Relaxed structures: Ti2Co2Al

In Ti2Co2Al, every Al atom was replaced by Cu or Ag. Each began in the structure of Ti2Co2Al, and the atoms and the lattice relaxed within its symmetry.

Ti2Co2Al (Immm), relaxed in r2SCAN+rVV10 (our DFT code):
{"group": "Immm", "cell": {"a": 4.042, "b": 4.988, "c": 6.697}, "sites": [["Al", "2b", 0, 0.5, 0.5], ["Co", "4g", 0, 0.2698, 0], ["Ti", "4i", 0, 0, 0.296]]}

Ti2Co2Al (Immm), relaxed in HSE12s (our DFT code):
{"group": "Immm", "cell": {"a": 4.045, "b": 4.966, "c": 6.611}, "sites": [["Al", "2b", 0, 0.5, 0.5], ["Co", "4g", 0, 0.2656, 0], ["Ti", "4i", 0, 0, 0.2942]]}

Ti2Co2Cu (Immm), relaxed in PBEsol (our DFT code):
{"group": "Immm", "cell": {"a": 3.935, "b": 4.903, "c": 6.683}, "sites": [["Co", "4g", 0, 0.275, 0], ["Cu", "2b", 0, 0.5, 0.5], ["Ti", "4i", 0, 0, 0.2918]]}

Ti2Co2Cu (Immm), relaxed in vdW-DF3-opt1 (Quantum ESPRESSO):
{"group": "Immm", "cell": {"a": 3.932, "b": 4.914, "c": 6.669}, "sites": [["Co", "4g", 0, 0.2756, 0], ["Cu", "2b", 0, 0.5, 0.5], ["Ti", "4i", 0, 0, 0.2917]]}

Ti2Co2Cu (Immm), relaxed in r2SCAN+rVV10 (our DFT code):
{"group": "Immm", "cell": {"a": 3.949, "b": 4.901, "c": 6.71}, "sites": [["Co", "4g", 0, 0.2764, 0], ["Cu", "2b", 0, 0.5, 0.5], ["Ti", "4i", 0, 0, 0.2904]]}

Ti2Co2Cu (Immm), relaxed in HSE06 (our DFT code):
{"group": "Immm", "cell": {"a": 3.961, "b": 4.96, "c": 6.627}, "sites": [["Co", "4g", 0, 0.2782, 0], ["Cu", "2b", 0, 0.5, 0.5], ["Ti", "4i", 0, 0, 0.2875]]}

Ti2Co2Cu (Immm), relaxed in HSE12s (our DFT code):
{"group": "Immm", "cell": {"a": 4.033, "b": 4.857, "c": 6.722}, "sites": [["Co", "4g", 0, 0.2872, 0], ["Cu", "2b", 0, 0.5, 0.5], ["Ti", "4i", 0, 0, 0.2843]]}

Ti2Co2Ag (Immm), spin-polarized, relaxed in PBEsol (our DFT code):
{"group": "Immm", "cell": {"a": 4.185, "b": 5.058, "c": 6.57}, "sites": [["Ag", "2b", 0, 0.5, 0.5], ["Co", "4g", 0, 0.2853, 0], ["Ti", "4i", 0, 0, 0.2901]]}

Ti2Co2Ag (Immm), spin-polarized, relaxed in r2SCAN+rVV10 (our DFT code):
{"group": "Immm", "cell": {"a": 4.243, "b": 5.035, "c": 6.663}, "sites": [["Ag", "2b", 0, 0.5, 0.5], ["Co", "4g", 0, 0.2857, 0], ["Ti", "4i", 0, 0, 0.2902]]}

Ti2Co2Cu (Immm), held on the lattice of Ti2Co2Al, relaxed in r2SCAN (our DFT code):
{"group": "Immm", "cell": {"a": 4.052, "b": 4.998, "c": 6.715}, "sites": [["Co", "4g", 0, 0.277, 0], ["Cu", "2b", 0, 0.5, 0.5], ["Ti", "4i", 0, 0, 0.289]]}

Ti2Co2Cu (Immm), held on the lattice of Ti2Co2Al, relaxed in PBEsol (our DFT code):
{"group": "Immm", "cell": {"a": 4.029, "b": 4.981, "c": 6.677}, "sites": [["Co", "4g", 0, 0.2753, 0], ["Cu", "2b", 0, 0.5, 0.5], ["Ti", "4i", 0, 0, 0.2908]]}

Ti2Co2Cu (Immm), held on the lattice of Ti2Co2Al, relaxed in r2SCAN+rVV10 (our DFT code):
{"group": "Immm", "cell": {"a": 4.042, "b": 4.988, "c": 6.697}, "sites": [["Co", "4g", 0, 0.2769, 0], ["Cu", "2b", 0, 0.5, 0.5], ["Ti", "4i", 0, 0, 0.2893]]}

Ti2Co2Cu (Immm), held on the lattice of Ti2Co2Al, relaxed in HSE06 (our DFT code):
{"group": "Immm", "cell": {"a": 4.05, "b": 4.983, "c": 6.646}, "sites": [["Co", "4g", 0, 0.2788, 0], ["Cu", "2b", 0, 0.5, 0.5], ["Ti", "4i", 0, 0, 0.2856]]}

Ti2Co2Cu (Immm), held on the lattice of Ti2Co2Al, relaxed in HSE12s (our DFT code):
{"group": "Immm", "cell": {"a": 4.045, "b": 4.966, "c": 6.612}, "sites": [["Co", "4g", 0, 0.2907, 0], ["Cu", "2b", 0, 0.5, 0.5], ["Ti", "4i", 0, 0, 0.2832]]}
